Relaxed structures: Ca2BiVO6

In Ca2BiVO6, every V atom was replaced by Nb or Ta. Each began in the structure of Ca2BiVO6, and the atoms and the lattice relaxed within its symmetry.

Ca2BiNbO6 (I4/m), held on the lattice of Ca2BiVO6, relaxed in PBE (VASP):
{"group": "I4/m", "cell": {"a": 5.686, "c": 8.283}, "sites": [["Bi", "2a", 0, 0, 0], ["Ca", "4d", 0, 0.5, 0.25], ["Nb", "2b", 0, 0, 0.5], ["O", "4e", 0, 0, 0.266], ["O", "8h", 0.1389, 0.6809, 0.5]]}
